Relaxed structures: Sr2CoReO6

Films of Sr2CoReO6 with (010) faces were cut to different thicknesses. Each has the bulk's composition, and bare surfaces. The in-plane lattice was held at the bulk's, and all atoms relaxed.

Sr2CoReO6 (P21/c), spin-polarized, not the ground state, relaxed in r2SCAN:
{"group": "P2_1/c", "cell": {"a": 5.591, "b": 5.562, "c": 9.632, "beta": 125.44}, "sites": [["Co", "2a", 0, 0, 0], ["O", "4e", 0.2124, 0.5031, 0.7568], ["O", "4e", 0.2683, 0.2244, 0.5234], ["O", "4e", 0.3018, 0.7417, 0.5233], ["Re", "2d", 0.5, 0, 0.5], ["Sr", "4e", 0.2503, 0.5115, 0.2489]]}

Sr2CoReO6 (P21/c), spin-polarized, not the ground state, relaxed in PBEsol:
{"group": "P2_1/c", "cell": {"a": 5.551, "b": 5.516, "c": 9.568, "beta": 125.41}, "sites": [["Co", "2a", 0, 0, 0], ["O", "4e", 0.2068, 0.5045, 0.7584], ["O", "4e", 0.265, 0.2208, 0.5267], ["O", "4e", 0.3081, 0.7359, 0.5266], ["Re", "2d", 0.5, 0, 0.5], ["Sr", "4e", 0.2517, 0.5169, 0.2491]]}

The (010) surface of Sr2CoReO6 (P21/c), 5.5 Å film, spin-polarized, not the ground state, relaxed in r2SCAN:
20
Lattice="5.5916 0.0001 0 -0.0061 7.8469 0 0 0 18.3606" pbc="T T F"
O 1.491 7.845 6.319
O 4.334 0 6.91
O 1.194 3.924 7.209
Re 2.635 0 7.6
Sr 5.514 1.982 7.721
Sr 5.51 5.865 7.722
Co 2.719 3.923 8.04
O 2.961 1.788 8.141
O 2.957 6.06 8.143
O 1.415 0 9.191
O 4.208 3.924 9.17
O 0.164 2.136 10.218
O 0.162 5.712 10.22
Co 5.518 0 10.321
Sr 2.717 1.941 10.639
Sr 2.715 5.906 10.639
Re 5.428 3.923 10.761
O 3.993 0.001 11.152
O 1.535 3.923 11.451
O 4.289 3.922 12.042

The (010) surface of Sr2CoReO6 (P21/c), 5.5 Å film, spin-polarized, not the ground state, relaxed in PBEsol (doubtful):
20
Lattice="5.5507 0 0 -0.0063 7.7978 0 0 0 18.3606" pbc="T T F"
O 1.475 7.797 6.369
O 4.271 0 6.808
O 1.15 3.9 7.293
Re 2.661 0 7.644
Sr 5.489 1.946 7.706
Sr 5.484 5.851 7.707
O 2.98 1.774 8.15
Co 2.682 3.898 8.138
O 2.976 6.026 8.154
O 1.334 0 9.065
O 4.106 3.899 9.296
O 0.204 2.127 10.207
O 0.201 5.673 10.211
Co 5.455 7.796 10.223
Sr 2.712 1.953 10.653
Re 5.433 3.899 10.717
Sr 2.711 5.845 10.655
O 3.929 0.001 11.068
O 1.493 3.898 11.552
O 4.254 3.898 11.992

The (010) surface of Sr2CoReO6 (P21/c), 8.3 Å film, spin-polarized, not the ground state, relaxed in r2SCAN (doubtful):
30
Lattice="5.5916 0.0001 0 -0.0061 7.8469 0 0 0 21.1187" pbc="T T F"
O 3.627 7.064 6.516
O 1.216 0.365 6.779
O 1.387 4.277 6.846
Sr 0.072 2.377 7.605
Sr 0.012 6.095 7.618
Re 2.759 0.112 7.726
O 3.108 1.887 7.871
Co 2.701 4.145 7.987
O 4.447 4.249 8.867
O 1.617 7.386 9.11
O 4.143 7.632 9.076
O 1.646 4.083 9.602
O 0.05 2.01 10.172
Sr 2.692 1.908 10.493
Co 0 0 10.559
Re -0.003 3.923 10.559
Sr 2.893 5.939 10.625
O 5.536 5.837 10.946
O 3.939 3.764 11.517
O 1.443 0.215 12.043
O 3.968 0.461 12.009
O 1.139 3.598 12.252
Co 2.884 3.702 13.132
O 2.477 5.961 13.248
Re 2.827 7.735 13.393
Sr 5.574 1.752 13.5
Sr 5.513 5.47 13.514
O 4.198 3.57 14.272
O 4.37 7.482 14.34
O 1.959 0.783 14.602

The (010) surface of Sr2CoReO6 (P21/c), 8.3 Å film, spin-polarized, not the ground state, relaxed in PBEsol (doubtful):
30
Lattice="5.5507 0 0 -0.0063 7.7978 0 0 0 21.1187" pbc="T T F"
O 3.794 6.927 6.537
O 1.336 0.18 6.777
O 1.462 4.102 6.931
Sr 0.151 2.209 7.597
Sr 0.149 5.97 7.715
Re 2.865 7.795 7.744
O 3.203 1.771 7.805
Co 2.757 4.177 8.078
O 4.414 4.186 8.938
O 4.223 7.503 9.088
O 1.682 7.414 9.2
O 1.616 4.178 9.618
O 0.101 2.013 10.07
Sr 2.658 1.859 10.407
Co 0 0 10.559
Re -0.003 3.899 10.559
Sr 2.887 5.939 10.712
O 5.443 5.784 11.049
O 3.929 3.62 11.5
O 3.863 0.383 11.918
O 1.321 0.294 12.031
O 1.13 3.612 12.181
Co 2.788 3.621 13.041
O 2.341 6.026 13.314
Re 2.68 0.003 13.375
Sr 5.395 1.827 13.403
Sr 5.394 5.589 13.521
O 4.082 3.696 14.188
O 4.209 7.618 14.342
O 1.75 0.871 14.582

The (010) surface of Sr2CoReO6 (P21/c), 11.0 Å film, spin-polarized, not the ground state, relaxed in r2SCAN (doubtful):
40
Lattice="5.5916 0.0001 0 -0.0061 7.8469 0 0 0 23.8767" pbc="T T F"
O 3.473 6.657 6.658
O 1.146 0.133 6.798
O 1.238 4.07 6.82
Sr 5.572 2.13 7.549
O 3.02 1.815 7.574
Re 2.746 0.007 7.695
Sr 0.003 5.922 7.705
Co 2.616 3.836 7.894
O 4.317 3.917 8.891
O 4.272 7.831 8.895
O 1.731 7.383 9.194
O 1.56 3.98 9.506
O 0.069 1.978 10.402
Re 5.514 3.893 10.489
Co 5.474 7.758 10.451
Sr 2.748 1.875 10.561
O 5.355 5.756 10.552
Sr 2.725 5.781 10.81
O 4.007 3.718 11.741
O 3.861 0.03 11.807
O 1.062 3.954 12.07
O 1.209 7.642 12.135
Sr 5.524 1.857 13.066
O 2.563 1.833 13.324
Sr 5.54 5.799 13.316
Co 2.681 3.834 13.426
Re 2.715 7.816 13.388
O 2.862 5.901 13.475
O 4.359 0.056 14.371
O 4.53 3.459 14.683
O 1.479 3.908 14.981
O 1.518 7.84 14.985
Co 5.409 7.76 15.983
Sr 2.801 1.999 16.171
Re 5.539 3.93 16.181
O 0.221 5.739 16.302
Sr 2.773 6.053 16.328
O 4.037 0.147 17.057
O 3.939 4.056 17.078
O 0.68 2.734 17.218

The (010) surface of Sr2CoReO6 (P21/c), 11.0 Å film, spin-polarized, not the ground state, relaxed in PBEsol:
40
Lattice="5.5507 0 0 -0.0063 7.7978 0 0 0 23.8767" pbc="T T F"
O 3.486 6.556 6.709
O 1.165 0.07 6.802
O 1.217 3.982 6.903
O 3.126 1.789 7.245
Sr 5.541 2.058 7.629
Re 2.777 0.049 7.656
Sr 0.033 5.849 7.779
Co 2.6 3.672 7.926
O 4.266 0.072 8.853
O 4.216 3.789 8.967
O 1.766 7.498 9.213
O 1.522 4.007 9.505
O 0.087 1.954 10.429
Co 5.398 7.748 10.443
Re 5.44 3.869 10.473
O 5.255 5.766 10.493
Sr 2.642 1.886 10.671
Sr 2.656 5.786 10.815
O 3.829 0.07 11.827
O 3.981 3.712 11.766
O 1.051 3.969 12.049
O 1.202 7.611 12.111
Sr 5.435 1.888 13.062
Sr 5.414 5.784 13.205
O 2.483 1.867 13.384
Co 2.626 3.849 13.434
O 2.859 5.853 13.448
Re 2.661 7.768 13.404
O 4.3 0.108 14.372
O 4.544 3.599 14.664
O 1.438 7.688 14.909
O 1.488 3.971 15.024
Co 5.372 7.571 15.951
Sr 2.811 1.95 16.098
Re -0.002 3.948 16.221
Sr 2.762 5.957 16.247
O 0.347 5.688 16.631
O 3.995 0.083 16.974
O 3.937 3.969 17.075
O 0.714 2.657 17.168
